Relaxed structures: VWSi4

In VWSi4, every V atom was replaced by Nb or Ta. Each began in the structure of VWSi4, and the atoms and the lattice relaxed within its symmetry.

NbWSi4 (P4/mmm), relaxed in r2SCAN (our DFT code):
{"group": "P4/mmm", "cell": {"a": 3.236, "c": 8.009}, "sites": [["Nb", "1d", 0.5, 0.5, 0.5], ["Si", "2g", 0, 0, 0.329], ["Si", "2h", 0.5, 0.5, 0.163], ["W", "1a", 0, 0, 0]]}

TaWSi4 (P4/mmm), relaxed in PBE (GPAW):
{"group": "P4/mmm", "cell": {"a": 3.256, "c": 8.053}, "sites": [["Si", "2g", 0, 0, 0.3294], ["Si", "2h", 0.5, 0.5, 0.1634], ["Ta", "1d", 0.5, 0.5, 0.5], ["W", "1a", 0, 0, 0]]}

NbWSi4 (P4/mmm), held on the lattice of VWSi4, relaxed in PBEsol (our DFT code):
{"group": "P4/mmm", "cell": {"a": 3.158, "c": 7.784}, "sites": [["Nb", "1d", 0.5, 0.5, 0.5], ["Si", "2g", 0, 0, 0.3293], ["Si", "2h", 0.5, 0.5, 0.165], ["W", "1a", 0, 0, 0]]}

NbWSi4 (P4/mmm), held on the lattice of VWSi4, relaxed in PBE (GPAW):
{"group": "P4/mmm", "cell": {"a": 3.191, "c": 7.85}, "sites": [["Nb", "1d", 0.5, 0.5, 0.5], ["Si", "2g", 0, 0, 0.3294], ["Si", "2h", 0.5, 0.5, 0.1651], ["W", "1a", 0, 0, 0]]}

NbWSi4 (P4/mmm), held on the lattice of VWSi4, relaxed in r2SCAN (our DFT code):
{"group": "P4/mmm", "cell": {"a": 3.166, "c": 7.775}, "sites": [["Nb", "1d", 0.5, 0.5, 0.5], ["Si", "2g", 0, 0, 0.3288], ["Si", "2h", 0.5, 0.5, 0.1646], ["W", "1a", 0, 0, 0]]}
